Crystal record: Sr3NdMn2O8 (Amm2)

The starting structure is Materials Project mp-1218352.

Method
VASP relaxed the atoms and the lattice in PBE+U, with PBE PAW potentials (O, Mn_pv, Sr_sv, Nd_3), a 520 eV cutoff, Gaussian smearing of 0.05 eV, U = 3.9 eV on Mn d and 4×5×5 k-points along the computed cell's own vectors. r2SCAN was run once at that geometry, with no U, from the same starting spins. The spins are collinear and spin–orbit coupling is left out, so no moment has an orbital part. An atom's moment is the part within a sphere round it, so the atoms' moments needn't add up to the cell's. In a test, such moments on V to Ni lay typically 0.2 to 0.4 μB from measured ordered moments. In a test, a search of spin orders like the one below ended with antiparallel spins for three in four known antiferromagnets, and with parallel ones for seven in eight ferromagnets.

Computing times, on virtual CPUs of a shared Intel Xeon server
Method | k-points | Work | Runs | Total CPU time
PBE+U (VASP) | 4×5×5 | 1 cell of 14 atoms, relaxed | 6 | 3.5 h
r2SCAN (VASP) | 4×5×5 | 1 cell of 14 atoms, fixed geometry | 1 | 38 min
A total includes any relaxation, mostly from another method's geometry, and further runs for band edges, spin states, other properties or references, whose cells and meshes can differ.

The 4f electrons of Nd are frozen in the core, as in Nd³⁺, so no computed moment includes theirs. By Hund's rules the free ion has 3.27 μB, from spin and orbit together, and a crystal's field can lower that. In a metal, r2SCAN tends to overstate moments. The PBE+U formation energy is against the pure elements, each relaxed by the same method but with no U on Mn. It includes the fitted corrections of Wang et al. (2021) that the Materials Project uses: −0.687 eV for each O and −1.668 eV for each Mn. In a test on known compounds, such values lay typically 0.05 eV per atom from measured enthalpies, and over 0.18 in one case of ten. It doesn't show whether the crystal is stable against other compounds.

Structure
The crystal is orthorhombic, Amm2 (No. 38), with a = 5.528 Å, b = 5.522 Å, c = 12.390 Å. These and the sites are of the conventional cell, and the computed one has 14 atoms.

Element | Site | Position | Spin moment in PBE+U, without the 4f electrons of Nd (μB) | Spin moment in r2SCAN, without the 4f electrons of Nd (μB)
O | 2a | 0, 0, 0.1577 | −0.04 | 0.00
O | 2b | 1/2, 0, 0.6705 | −0.03 | 0.00
O | 2b | 1/2, 0, 0.3408 | −0.07 | −0.03
O | 2a | 0, 0, 0.8396 | −0.04 | −0.01
O | 8f | 0.2577, 0.2540, 0.4959 | −0.04 | 0.02
Mn | 2b | 1/2, 0, 0.5011 | 3.55 | 3.35
Mn | 2a | 0, 0, 0.0010 | 3.57 | 3.36
Sr | 2a | 0, 0, 0.3557 | 0.00 | 0.00
Sr | 2a | 0, 0, 0.6422 | 0.00 | 0.00
Sr | 2b | 1/2, 0, 0.1448 | 0.00 | 0.00
Nd | 2b | 1/2, 0, 0.8631 | 0.01 | 0.01

Results
Property | Method and value
Net spin moment of the 14-atom cell, without the 4f electrons of Nd | PBE+U gives 7.00 μB, r2SCAN gives 6.99 μB
Formation energy | PBE+U gives −2.876 eV/atom
Volume | PBE+U gives 13.51 Å³ per atom

In PBE+U the state given has parallel spins, and no gap or one of under 0.1 eV. Its spins started with sizes of 5 μB on Mn. The crystal was first relaxed from a start with parallel spins, and two other patterns of signs were then tried at that geometry. The first state is the one given. The nearest other had antiparallel spins that cancel, and lay 2 meV per atom of Mn above it. So small a difference leaves the true order open. The relaxation kept the symmetry of the atoms and their starting spins. Any distortions of under 0.02 Å were then averaged out.